Relaxed structures: Co4Pt5In

In Co4Pt5In, every Pt atom was replaced by Ni, Pd or Au. Each began in the structure of Co4Pt5In, and the atoms and the lattice relaxed within its symmetry.

Co4Pt5In (P4/mmm), spin-polarized, unstable to distortion according to a learned potential, relaxed in r2SCAN:
{"group": "P4/mmm", "cell": {"a": 2.752, "c": 18.702}, "sites": [["Co", "2g", 0, 0, 0.0968], ["Co", "2g", 0, 0, 0.2905], ["In", "1b", 0, 0, 0.5], ["Pt", "1c", 0.5, 0.5, 0], ["Pt", "2h", 0.5, 0.5, 0.1936], ["Pt", "2h", 0.5, 0.5, 0.3864]]}

Co4Ni5In (P4/mmm), spin-polarized, unstable to distortion according to a learned potential, relaxed in r2SCAN:
{"group": "P4/mmm", "cell": {"a": 2.628, "c": 16.936}, "sites": [["Co", "2g", 0, 0, 0.0961], ["Co", "2g", 0, 0, 0.2874], ["In", "1b", 0, 0, 0.5], ["Ni", "1c", 0.5, 0.5, 0], ["Ni", "2h", 0.5, 0.5, 0.1923], ["Ni", "2h", 0.5, 0.5, 0.3823]]}

Co4Pd5In (P4/mmm), spin-polarized, unstable to distortion according to a learned potential, relaxed in r2SCAN:
{"group": "P4/mmm", "cell": {"a": 2.835, "c": 17.643}, "sites": [["Co", "2g", 0, 0, 0.0966], ["Co", "2g", 0, 0, 0.2888], ["In", "1b", 0, 0, 0.5], ["Pd", "1c", 0.5, 0.5, 0], ["Pd", "2h", 0.5, 0.5, 0.1929], ["Pd", "2h", 0.5, 0.5, 0.3868]]}

Co4Au5In (P4/mmm), spin-polarized, unstable to distortion according to a learned potential, relaxed in r2SCAN (doubtful: it relaxed to a cell whose proportions differ from the given one's by over 8%):
{"group": "P4/mmm", "cell": {"a": 2.822, "c": 19.788}, "sites": [["Au", "1c", 0.5, 0.5, 0], ["Au", "2h", 0.5, 0.5, 0.189], ["Au", "2h", 0.5, 0.5, 0.377], ["Co", "2g", 0, 0, 0.0944], ["Co", "2g", 0, 0, 0.2839], ["In", "1b", 0, 0, 0.5]]}

Co4Au5In (P4/mmm), spin-polarized, unstable to distortion according to a learned potential, relaxed in HSE06 (doubtful):
{"group": "P4/mmm", "cell": {"a": 3.215, "c": 15.956}, "sites": [["Au", "1c", 0.5, 0.5, 0], ["Au", "2h", 0.5, 0.5, 0.1909], ["Au", "2h", 0.5, 0.5, 0.3798], ["Co", "2g", 0, 0, 0.095], ["Co", "2g", 0, 0, 0.285], ["In", "1b", 0, 0, 0.5]]}

Co4Au5In (P4/mmm), held on the lattice of Co4Pt5In, spin-polarized, relaxed in PBEsol:
{"group": "P4/mmm", "cell": {"a": 2.733, "c": 18.459}, "sites": [["Au", "1c", 0.5, 0.5, 0], ["Au", "2h", 0.5, 0.5, 0.1899], ["Au", "2h", 0.5, 0.5, 0.3812], ["Co", "2g", 0, 0, 0.0949], ["Co", "2g", 0, 0, 0.2845], ["In", "1b", 0, 0, 0.5]]}

Co4Au5In (P4/mmm), held on the lattice of Co4Pt5In, spin-polarized, relaxed in r2SCAN:
{"group": "P4/mmm", "cell": {"a": 2.752, "c": 18.701}, "sites": [["Au", "1c", 0.5, 0.5, 0], ["Au", "2h", 0.5, 0.5, 0.1912], ["Au", "2h", 0.5, 0.5, 0.3827], ["Co", "2g", 0, 0, 0.0956], ["Co", "2g", 0, 0, 0.2872], ["In", "1b", 0, 0, 0.5]]}

Co4Au5In (P4/mmm), held on the lattice of Co4Pt5In, spin-polarized, relaxed in HSE06 (doubtful):
{"group": "P4/mmm", "cell": {"a": 2.876, "c": 17.934}, "sites": [["Au", "1c", 0.5, 0.5, 0], ["Au", "2h", 0.5, 0.5, 0.1926], ["Au", "2h", 0.5, 0.5, 0.3848], ["Co", "2g", 0, 0, 0.0963], ["Co", "2g", 0, 0, 0.2895], ["In", "1b", 0, 0, 0.5]]}
